Relaxed structures: Ba2Ti6O13

The amount of Cl in Ba2Ti6O13 was varied, by putting it in place of one O atom (site 1 of 7) in cells of 42 and 21 atoms. In each cell the atoms and the lattice relaxed.

Ba2Ti6O13 (C2/m), relaxed in PBE (VASP):
{"group": "C2/m", "cell": {"a": 15.073, "b": 3.975, "c": 9.18, "beta": 98.08}, "sites": [["Ba", "4i", 0.0509, 0, 0.7788], ["O", "2b", 0, 0.5, 0], ["O", "4i", 0.0712, 0.5, 0.3028], ["O", "4i", 0.1259, 0, 0.1133], ["O", "4i", 0.1304, 0.5, 0.6218], ["O", "4i", 0.173, 0.5, 0.919], ["O", "4i", 0.1988, 0, 0.431], ["O", "4i", 0.242, 0.5, 0.2445], ["Ti", "4i", 0.1222, 0.5, 0.0992], ["Ti", "4i", 0.1687, 0.5, 0.4443], ["Ti", "4i", 0.2478, 0.5, 0.7763]]}

Cl substituting for O (site 1 of 7) in Ba2Ti6O13 (C2/m), 3.85% Cl, relaxed in PBE (VASP):
{"group": "P-1", "cell": {"a": 7.933, "b": 7.952, "c": 10.092, "alpha": 77.86, "beta": 66.9, "gamma": 75.51}, "sites": [["Ba", "2i", 0.106, 0.0991, 0.232], ["Ba", "2i", 0.3898, 0.8949, 0.7662], ["Cl", "1d", 0.5, 0, 0], ["O", "1a", 0, 0, 0], ["O", "2i", 0.0035, 0.4757, 0.7558], ["O", "2i", 0.1168, 0.1426, 0.6966], ["O", "2i", 0.1267, 0.6661, 0.9121], ["O", "2i", 0.1349, 0.5962, 0.4302], ["O", "2i", 0.2348, 0.2731, 0.8864], ["O", "2i", 0.2375, 0.2548, 0.3846], ["O", "2i", 0.2481, 0.7464, 0.6159], ["O", "2i", 0.2571, 0.7283, 0.1144], ["O", "2i", 0.3641, 0.403, 0.569], ["O", "2i", 0.3703, 0.3463, 0.0836], ["O", "2i", 0.3921, 0.8347, 0.2989], ["O", "2i", 0.4979, 0.5155, 0.7456], ["Ti", "2i", 0.013, 0.7552, 0.0954], ["Ti", "2i", 0.1344, 0.3347, 0.5596], ["Ti", "2i", 0.2355, 0.5096, 0.774], ["Ti", "2i", 0.2634, 0.491, 0.2279], ["Ti", "2i", 0.3595, 0.656, 0.4475], ["Ti", "2i", 0.4821, 0.298, 0.8865]]}

Cl substituting for O (site 1 of 7) in Ba2Ti6O13 (C2/m), 7.69% Cl, relaxed in PBE (VASP):
{"group": "C2/m", "cell": {"a": 15.686, "b": 3.985, "c": 9.352, "beta": 95.2}, "sites": [["Ba", "4i", 0.0502, 0, 0.7576], ["Cl", "2b", 0, 0.5, 0], ["O", "4i", 0.0837, 0.5, 0.3041], ["O", "4i", 0.1254, 0.5, 0.6161], ["O", "4i", 0.1434, 0, 0.1223], ["O", "4i", 0.1702, 0.5, 0.9172], ["O", "4i", 0.2037, 0, 0.4341], ["O", "4i", 0.2454, 0, 0.7468], ["Ti", "4i", 0.1502, 0.5, 0.1169], ["Ti", "4i", 0.1722, 0.5, 0.4468], ["Ti", "4i", 0.2425, 0.5, 0.7718]]}
